Tetragonal Li3Ti2Zn3 from first principles

This crystal was derived from Li3Mn2Zn3 (P4mm; itself made from MnZn3 by substitution) by replacing Mn by Ti.

Method
Structure relaxed by PBE in the program VASP.

Computing times, on virtual CPUs of a shared server
Method | k-points | One run
PBE (VASP) | 9×9×5 | 3.2 min on 2 CPUs
One run is the wall time to compute the 8-atom cell from scratch, at fixed geometry with those k-points, plus any analysis of its bands, orbitals and charges, which differs between methods.

The cell's proportions changed by 39% as it relaxed. A machine-learned potential finds that this structure, once disturbed, distorts and gains at least 105 meV per atom. The density of states is a broadened average over interpolated bands, and can be 20% or more from the value at the Fermi level itself.

Structure
data_Li3Ti2Zn3
_symmetry_space_group_name_H-M 'P4mm'
_symmetry_Int_Tables_number 99
_cell_length_a 4.699
_cell_length_b 4.699
_cell_length_c 5.822
_cell_angle_alpha 90
_cell_angle_beta 90
_cell_angle_gamma 90
loop_
_atom_site_label
_atom_site_fract_x
_atom_site_fract_y
_atom_site_fract_z
Li1 0.5 0.5 0.9881
Li2 0 0.5 0.2563
Ti1 0 0 0.9721
Ti2 0 0 0.5333
Zn1 0.5 0.5 0.4876
Zn2 0 0.5 0.7531

Properties
Property | PBE
Formation energy (eV/atom) | 0.083
Volume per atom (Å³) | 16.07
Density of states at E_F (states/eV per atom) | 0.85

It has no band gap in PBE, and the states at the Fermi level are mainly Ti d. The machine-learned potential PET-OMat-S has no result, as it relaxes the parent to another structure.

Stability
In PBE it is unstable against its elements.